Relaxed structures: InGaAsSb

Biaxial strain was applied to InGaAsSb in the (010) plane. Positive strain is tensile. Indices refer to the conventional cell of the ordered crystal (Cm). The atoms and the rest of the lattice relaxed, so that the only stress is the imposed one.

InGaAsSb (Cm), relaxed in PBE (VASP):
{"group": "Cm", "cell": {"a": 16.305, "b": 4.364, "c": 10.454, "beta": 105.85}, "sites": [["As", "2a", 0.0222, 0.5, 0.1505], ["As", "2a", 0.0724, 0.5, 0.7624], ["As", "2a", 0.3433, 0.5, 0.8306], ["Ga", "2a", 0.0583, 0, 0.6271], ["Ga", "2a", 0.1062, 0, 0.2139], ["Ga", "2a", 0.2169, 0.5, 0.9311], ["In", "2a", 0.2774, 0.5, 0.5677], ["In", "2a", 0.3966, 0, 0.2701], ["In", "2a", 0.4451, 0, 0.8888], ["Sb", "2a", 0.1696, 0, 0.481], ["Sb", "2a", 0.2303, 0, 0.0854], ["Sb", "2a", 0.4098, 0.5, 0.4433]]}

InGaAsSb (Cm), +1% biaxial strain in the (010) plane, relaxed in PBE (VASP):
{"group": "Cm", "cell": {"a": 16.468, "b": 4.338, "c": 10.559, "beta": 105.85}, "sites": [["As", "2a", 0.0212, 0.5, 0.1496], ["As", "2a", 0.0729, 0.5, 0.7637], ["As", "2a", 0.3425, 0.5, 0.8291], ["Ga", "2a", 0.0587, 0, 0.627], ["Ga", "2a", 0.1061, 0, 0.2138], ["Ga", "2a", 0.2172, 0.5, 0.9311], ["In", "2a", 0.2776, 0.5, 0.5671], ["In", "2a", 0.3967, 0, 0.2703], ["In", "2a", 0.4451, 0, 0.8886], ["Sb", "2a", 0.1689, 0, 0.4802], ["Sb", "2a", 0.2307, 0, 0.0868], ["Sb", "2a", 0.4104, 0.5, 0.4449]]}

InGaAsSb (Cm), +2% biaxial strain in the (010) plane, relaxed in PBE (VASP):
{"group": "Cm", "cell": {"a": 16.631, "b": 4.315, "c": 10.663, "beta": 105.85}, "sites": [["As", "2a", 0.0204, 0.5, 0.1489], ["As", "2a", 0.0733, 0.5, 0.7647], ["As", "2a", 0.3418, 0.5, 0.8277], ["Ga", "2a", 0.059, 0, 0.6268], ["Ga", "2a", 0.106, 0, 0.2136], ["Ga", "2a", 0.2174, 0.5, 0.9311], ["In", "2a", 0.2779, 0.5, 0.5667], ["In", "2a", 0.3967, 0, 0.2704], ["In", "2a", 0.4451, 0, 0.8885], ["Sb", "2a", 0.1685, 0, 0.4796], ["Sb", "2a", 0.231, 0, 0.0878], ["Sb", "2a", 0.4109, 0.5, 0.4461]]}

InGaAsSb (Cm), +3% biaxial strain in the (010) plane, relaxed in PBE (VASP):
{"group": "Cm", "cell": {"a": 16.794, "b": 4.295, "c": 10.768, "beta": 105.85}, "sites": [["As", "2a", 0.0196, 0.5, 0.1483], ["As", "2a", 0.0737, 0.5, 0.7656], ["As", "2a", 0.3412, 0.5, 0.8265], ["Ga", "2a", 0.0593, 0, 0.6267], ["Ga", "2a", 0.1059, 0, 0.2136], ["Ga", "2a", 0.2176, 0.5, 0.9311], ["In", "2a", 0.2783, 0.5, 0.5664], ["In", "2a", 0.3967, 0, 0.2703], ["In", "2a", 0.445, 0, 0.8885], ["Sb", "2a", 0.1681, 0, 0.4791], ["Sb", "2a", 0.2313, 0, 0.0887], ["Sb", "2a", 0.4113, 0.5, 0.4473]]}

InGaAsSb (Cm), +3% biaxial strain in the (010) plane, other dimensions held, relaxed in PBE (VASP):
{"group": "Cm", "cell": {"a": 16.794, "b": 4.364, "c": 10.768, "beta": 105.85}, "sites": [["As", "2a", 0.0202, 0.5, 0.1493], ["As", "2a", 0.0733, 0.5, 0.7645], ["As", "2a", 0.3419, 0.5, 0.8274], ["Ga", "2a", 0.0589, 0, 0.6265], ["Ga", "2a", 0.106, 0, 0.2137], ["Ga", "2a", 0.2173, 0.5, 0.9309], ["In", "2a", 0.278, 0.5, 0.5667], ["In", "2a", 0.3966, 0, 0.2708], ["In", "2a", 0.4449, 0, 0.889], ["Sb", "2a", 0.1691, 0, 0.4802], ["Sb", "2a", 0.231, 0, 0.0872], ["Sb", "2a", 0.4108, 0.5, 0.4458]]}
